EuPdRuAs2 (P4/nmm)

EuPdRuAs2 was built from EuPdPtAs2 (P4/nmm; itself made from SrPt2As2 by substitution) by replacing Pt by Ru.

PBE: plane-wave DFT (VASP), gave the structure
MACE-MPA-0: machine-learned potential, relaxed for itself

Computing times, on virtual CPUs of a shared server
Method | k-points | One run
PBE (VASP) | 7×7×3 | 5.7 min on 16 CPUs
MACE-MPA-0 | n/a | under 1 s on 1 CPU
One run is the wall time to compute the 10-atom cell from scratch, at fixed geometry with those k-points, plus any analysis of its bands, orbitals and charges, which differs between methods.

The density of states is a broadened average over interpolated bands, and can be 20% or more from the value at the Fermi level itself. The orbitals' densities at the program's own Fermi level add up to more than the PBE density of states. Two such values in three are over 10% too low, and some by half. PBE: Without U the 4f levels lie too near the Fermi level. The spins were started parallel, and another order may lie lower.

The crystal is tetragonal, P4/nmm (No. 129, origin choice 1), with a = 4.297 Å, c = 10.321 Å. Its sites are As 2c (1/2, 0, 0.1201), 2b (0, 0, 1/2); Pd 2c (1/2, 0, 0.3629); Eu 2c (0, 1/2, 0.2519); Ru 2a (0, 0, 0).

Formation energy (eV/atom): PBE gives −0.737, MACE-MPA-0 gives −0.740
Spin moment per atom (μB): PBE gives 1.36
Volume per atom (Å³): PBE gives 19.06, MACE-MPA-0 gives 19.33
Bulk modulus (GPa): MACE-MPA-0 gives 106
Density of states at E_F (states/eV per atom): PBE gives 0.82

It has no band gap in PBE, and the states at the Fermi level are mainly Eu f.

At 0 K, MACE-MPA-0 finds no imaginary vibration in a supercell of 40 atoms.